Crystal record: V8Rh (I4/mmm)

The starting structure is a calculated one from the Open Quantum Materials Database.

Method
Structure relaxed by r2SCAN in the program VASP. Relaxed separately: PBEsol (VASP) and the machine-learned potential PET-OMAD-S.

Computing times, on virtual CPUs of a shared Intel Xeon server
Method | k-points | One run
r2SCAN (VASP) | 11×11×11 | 2.7 min on 12 CPUs
PBEsol (VASP) | 11×11×11 | 1.9 min on 6 CPUs
PET-OMAD-S | n/a | under 1 s on 1 CPU
One run is the wall time to compute the 9-atom cell from scratch, at fixed geometry with those k-points, plus any analysis of its bands, orbitals and charges, which differs between methods.

The density of states is a broadened average over interpolated bands, and can be 20% or more from the value at the Fermi level itself.

Structure
data_V8Rh
_symmetry_space_group_name_H-M 'I4/mmm'
_symmetry_Int_Tables_number 139
_cell_length_a 8.926
_cell_length_b 8.926
_cell_length_c 2.992
_cell_angle_alpha 90
_cell_angle_beta 90
_cell_angle_gamma 90
loop_
_atom_site_label
_atom_site_fract_x
_atom_site_fract_y
_atom_site_fract_z
V1 0.3309 0.3309 0
V2 0 0.3337 0
Rh1 0 0 0

Properties
Method | Formation energy (eV/atom) | Volume per atom (Å³) | Bulk modulus (GPa) | Density of states at E_F (states/eV per atom)
r2SCAN | −0.191 | 13.24 | n/a | 1.11
PBEsol | −0.176 | 12.92 | n/a | 1.10
PET-OMAD-S | −0.171 | 12.95 | 187 | n/a

It has no band gap in r2SCAN, and the states at the Fermi level are mainly V d. r2SCAN in the program GPAW has no result, as it didn't converge within the allowed steps.

Stability
At 0 K, PET-OMAD-S finds no imaginary vibration in a supercell of 18 atoms.